Computed properties of SrBaSeTe (R3m)

This crystal was derived from SrCaSeTe (R3m) by replacing Ca by Ba.

VASP relaxed the cell in r2SCAN, with PBE PAW potentials (Se, Sr_sv, Te, Ba_sv_GW), a 520 eV cutoff, Gaussian smearing of 0.02 eV. That geometry also served for the hybrid HSE06 (VASP).

Computing times, on virtual CPUs of a shared Intel Xeon server
Method | k-points | One run
r2SCAN (VASP) | 8×8×8 | 4.9 min on 1 CPU
MS2 (VASP) | 8×8×8 | 11 min on 1 CPU
v2-sregTM (VASP) | 8×8×8 | 3 min on 1 CPU
M08-SO (VASP) | 5×5×5 | 6.3 min on 8 CPUs
HSE06 (VASP) | 5×5×5 | 5 min on 8 CPUs
HSE06+BSE (VASP) | 7×7×7 | 32 min on 16 CPUs
One run is the wall time to compute the 4-atom cell from scratch, at fixed geometry with those k-points, plus any analysis of its bands, orbitals and charges, which differs between methods. The time of a method with +BSE in its name includes its semilocal bands and screening, but not the run whose gap it borrows.

Spin-orbit coupling is left out of the gap, though the crystal holds Te. A mobility here is the drift mobility that phonons alone allow, with no impurities, defects or alloy disorder; a Hall mobility can be 0.6 to 2 times that. It is from the Boltzmann equation at the r2SCAN geometry, with bands fitted to a separate HSE06 run and spin–orbit coupling added. The phonons and couplings are PBEsol's, as the program for them takes no meta-GGA. The phonons are adjusted to match the speeds of sound and zone-centre vibrations of r2SCAN (VASP), and PBEsol's permittivity is lowered by a rule tuned to measured ones. In tests with r2SCAN the mobility was 0.7 to 1.2 times the highest measured one for the purest crystals (Si, Ge, GaAs and InP). Across 33 crystals this ratio was typically 1.3, as it was with PBEsol, and between 0.8 and 5 in four cases out of five. A change of under about 10% can be numerical.

The crystal is trigonal (R3m). Its primitive cell in extended XYZ format, in Å:
4
Lattice="-4.7112 0 0 2.3556 -4.08 0 2.3556 1.36 7.7317" pbc="T T T"
Ba 2.356 -1.36 4.111
Se 0 0 6.017
Sr 0 0 0.016
Te 0 -2.72 1.955

Method | Band gap (eV) | Formation energy (eV/atom) | Volume per atom (Å³) | Electron mobility at 300 K (mean over directions), in cm²/(V s)
r2SCAN | 2.08 | −2.209 | 37.15 | 48.7
HSE06 | 2.47 | n/a | n/a | n/a

In r2SCAN the gap is indirect; the valence edge is mainly Te p and Se p; the conduction edge is mainly Ba d and Sr d. M08-SO typically makes a semiconductor's gap 1.7 eV too wide. The hybrid M08-SO in the program VASP disagrees on the band gap, giving 4.00 eV. Excitons were added by the Bethe-Salpeter equation (HSE06+BSE, in VASP), on r2SCAN bands moved rigidly to the gap of HSE06. The equation's k-mesh and limited bands can put its refractive index 5% off, or 10% near the absorption edge. HSE06's gap is often 1 to 3 eV too narrow in a wide-gap crystal, and about 1 eV in a thin film, which puts the excitons too low by as much, and an index up to 15% too high. In HSE06+BSE, the mean refractive index at 589 nm is 2.75.

At 0 K, r2SCAN finds no imaginary vibration at the zone centre.